SrGe2Br5Cl (Cm)

This crystal was built from PbGe2Br6 (C2/m) by replacing Pb by Sr, then replacing 16.7% of the Br by Cl in an ordered pattern.

r2SCAN+rVV10: meta-GGA DFT (our DFT code), gave the structure
HSE06: hybrid DFT (VASP), at the r2SCAN+rVV10 geometry
rVV10: plane-wave DFT (our DFT code), relaxed for itself

Computing times, on virtual CPUs of a shared AMD EPYC server
Method | k-points | One run
r2SCAN+rVV10 (our DFT code) | 6×4×6 | 1.9 min on 1 CPU
rVV10 (our DFT code) | 6×4×6 | 94 s on 1 CPU
r2SCAN (VASP) | 6×4×6 | not given
SCAN+rVV10 (VASP) | 6×4×6 | not given
DD-r2SCANH (VASP) | 4×2×4 | not given
HSE06 (VASP) | 4×2×4 | not given
One run is the wall time to compute the 9-atom cell from scratch, at fixed geometry with those k-points, plus any analysis of its bands, orbitals and charges, which differs between methods. One run of DD-r2SCANH (VASP) leaves out the run for its permittivity. Semilocal runs correct the energies, forces and stresses of HSE06 (VASP) for a coarse k-mesh, and a single run's time leaves them out.

A machine-learned potential finds that this structure, once disturbed, distorts and gains at least 6 meV per atom. The formation energy's elemental references include the Br2 molecule. The HSE06 k-mesh is coarse, which can put its gap about 0.05 eV off.

The crystal is monoclinic (Cm). Its primitive cell in POSCAR format:
SrGe2Br5Cl
1.0
0 4.1504 0
-1.5564 0 7.843
8.5177 -2.0752 0.4494
Ge Cl Br Sr
2 1 5 1
Direct
0.3299 0.6582 0.6598
0.6705 0.3403 0.341
0.1723 0.1187 0.3446
0.8233 0.8955 0.6466
0.1649 0.5814 0.3299
0.8344 0.4142 0.6688
0.4964 0.7263 0.9928
0.5039 0.2672 0.0078
0.0044 0.998 0.0088

Sr has 5 Br at 2.99 to 3.08 and 1 Cl at 2.89 Å.

At 0 K, r2SCAN+rVV10 finds it unstable, with imaginary vibration at the zone centre (down to 90i cm⁻¹).

Property | r2SCAN+rVV10 | HSE06 | rVV10
Band gap (eV) | 2.73 | 3.32 | 2.40
Formation energy (eV/atom) | −1.371 | n/a | −1.400
Volume per atom (Å³) | 31.13 | n/a | 31.62
Harmonic-mean electron mass (m_e) | 0.666 | 0.649 | 0.658
Harmonic-mean hole mass (m_e) | 1.55 | 1.53 | 1.49

In r2SCAN+rVV10 the gap is indirect; the valence edge is mainly Br p and Ge s; the conduction edge is mainly Ge p.